BaFe2C2O7 (Cmcm)

The starting structure is that of SrGa2B2O7 (Cmcm), with Ga replaced by Fe, Sr replaced by Ba, and B replaced by C.

Method
VASP relaxed the atoms and the lattice in PBE+U, with PBE PAW potentials (C, O, Fe_pv, Ba_sv_GW), a 520 eV cutoff, Gaussian smearing of 0.05 eV, U = 5.3 eV on Fe d and 3×3×4 k-points along the computed cell's own vectors. r2SCAN was run once at that geometry, with no U, from the same starting spins. The spins are collinear and spin–orbit coupling is left out, so no moment has an orbital part. An atom's moment is the part within a sphere round it, so the atoms' moments needn't add up to the cell's. In a test, such moments on V to Ni lay typically 0.2 to 0.4 μB from measured ordered moments. In a test, a search of spin orders like the one below ended with antiparallel spins for three in four known antiferromagnets, and with parallel ones for seven in eight ferromagnets.

Computing times, on virtual CPUs of a shared Intel Xeon server
Method | k-points | Work | Runs | Total CPU time
PBE+U (VASP) | 3×3×4 | 1 cell of 24 atoms, relaxed | 8 | 4.7 h
r2SCAN (VASP) | 3×3×4 | 1 cell of 24 atoms, fixed geometry | 1 | 81 min
A total includes any relaxation, mostly from another method's geometry, and further runs for band edges, spin states, other properties or references, whose cells and meshes can differ.

The PBE+U formation energy is against the pure elements, each relaxed by the same method but with no U on Fe. It includes the fitted corrections of Wang et al. (2021) that the Materials Project uses: −0.687 eV for each O and −2.256 eV for each Fe. In a test on known compounds, such values lay typically 0.05 eV per atom from measured enthalpies, and over 0.18 in one case of ten. It doesn't show whether the crystal is stable against other compounds.

Results
Net spin moment of the 24-atom cell: PBE+U gives 0.00 μB, r2SCAN gives 0.00 μB
Formation energy: PBE+U gives −1.925 eV/atom
Volume: PBE+U gives 14.38 Å³ per atom

In PBE+U the state given has antiparallel spins that cancel, and a gap at the computed k-points. Its spins started with sizes of 5 μB on Fe. The crystal was first relaxed from a start with parallel spins, and two other patterns of signs were then tried at that geometry. The lower lay 45 meV per atom of Fe below the first state, so it was relaxed in its turn and is the one given. The first had parallel spins, with a net moment of 16.00 μB for this cell. An order that wasn't tried may lie lower. The relaxation kept the symmetry of the atoms and their starting spins. Any distortions of under 0.02 Å were then averaged out.

Structure
The crystal is orthorhombic (Cmcm). Its 24-atom cell in fractional coordinates:
a, b, c = 7.546, 7.546, 6.377 Å; α, β, γ = 90°, 90°, 71.91°
C 0.5191 0.6899 0.75
C 0.3101 0.4809 0.75
C 0.6899 0.5191 0.25
C 0.4809 0.3101 0.25
O 0.3461 0.6539 0.75
O 0.8699 0.8699 0
O 0.5594 0.6722 0.25
O 0.6539 0.3461 0.25
O 0.1301 0.1301 0
O 0.1388 0.4996 0.75
O 0.5004 0.8612 0.75
O 0.4996 0.1388 0.25
O 0.4406 0.3278 0.75
O 0.3278 0.4406 0.25
O 0.8612 0.5004 0.25
O 0.8699 0.8699 0.5
O 0.1301 0.1301 0.5
O 0.6722 0.5594 0.75
Fe 0.7236 0.879 0.25
Fe 0.879 0.7236 0.75
Fe 0.121 0.2764 0.25
Fe 0.2764 0.121 0.75
Ba 0.8375 0.1625 0.75
Ba 0.1625 0.8375 0.25

Spin moments in μB, in the same order of atoms:
PBE+U: 0.00 0.00 0.00 0.00 0.00 0.00 0.01 0.00 0.00 −0.01 0.01 0.01 0.01 −0.01 −0.01 0.00 0.00 −0.01 3.67 −3.67 −3.67 3.67 0.00 0.00
r2SCAN: 0.00 0.00 0.00 0.00 0.00 0.00 0.01 0.00 0.00 −0.01 0.01 0.01 0.01 −0.01 −0.01 0.00 0.00 −0.01 3.48 −3.48 −3.48 3.48 0.00 0.00